Crystal record: Ta5W4Zn (P4/mmm)

The starting structure is a calculated one from the Alexandria database (agm006117685).

How was it computed?
The geometry is from r2SCAN (our DFT code, 500 eV cutoff) under symmetry constraints. Single-point runs followed with the hybrid HSE06 (our DFT code). Values from PBEsol (our DFT code) follow a separate relaxation.

Computing times, on virtual CPUs of a shared AMD EPYC server
Method | k-points | One run
r2SCAN (our DFT code) | 9×9×2 | 50 s on 1 CPU
r2SCAN (VASP) | 9×9×2 | not given
PBEsol (our DFT code) | 9×9×2 | 26 s on 1 CPU
r2SCAN+SOC (our DFT code) | 9×9×2 | 51 s on 2 CPUs
HSE06 (our DFT code) | 9×9×2 | 86 s on 6 CPUs
HISS (our DFT code) | 9×9×2 | 37 s on 6 CPUs
One run is the wall time to compute the 10-atom cell from scratch, at fixed geometry with those k-points, plus any analysis of its bands, orbitals and charges, which differs between methods.

HSE06 tends to make a metal's bands too wide and its moments too large, so a GGA is often nearer to measurement. The density of states is a broadened average over interpolated bands, and can be 20% or more from the value at the Fermi level itself.

Where are the atoms?
The crystal is tetragonal (P4/mmm). Its primitive cell in JSON:
{"lattice_angstrom": [[3.252, 0.0, 0.0], [0.0, 3.252, 0.0], [0.0, 0.0, 15.7443]], "species": ["Zn", "Ta", "Ta", "Ta", "Ta", "Ta", "W", "W", "W", "W"], "fractional": [[0.5, 0.5, 0.5], [0.0, 0.0, 0.0], [0.0, 0.0, 0.2038], [0.0, 0.0, 0.7962], [0.0, 0.0, 0.4028], [0.0, 0.0, 0.5972], [0.5, 0.5, 0.1015], [0.5, 0.5, 0.8985], [0.5, 0.5, 0.3067], [0.5, 0.5, 0.6933]]}

What does the calculation predict?
Formation energy (eV/atom): r2SCAN gives −0.075, PBEsol gives −0.067
Volume per atom (Å³): r2SCAN gives 16.65, PBEsol gives 16.37
Bulk modulus (GPa): PBEsol gives 239
Density of states at E_F (states/eV per atom): r2SCAN gives 0.64, HSE06 gives 0.54, PBEsol gives 0.67
Shear modulus (GPa): PBEsol gives 78
Debye temperature from elasticity (K): PBEsol gives 280

It has no band gap in r2SCAN, and the states at the Fermi level are mainly W d and Ta d. It has none in HSE06 or HISS either. The machine-learned potential SevenNet-l3i5 disagrees on the shear modulus, giving 58 GPa.

What is known of its stability?
At 0 K, PBEsol finds no imaginary vibration at the zone centre.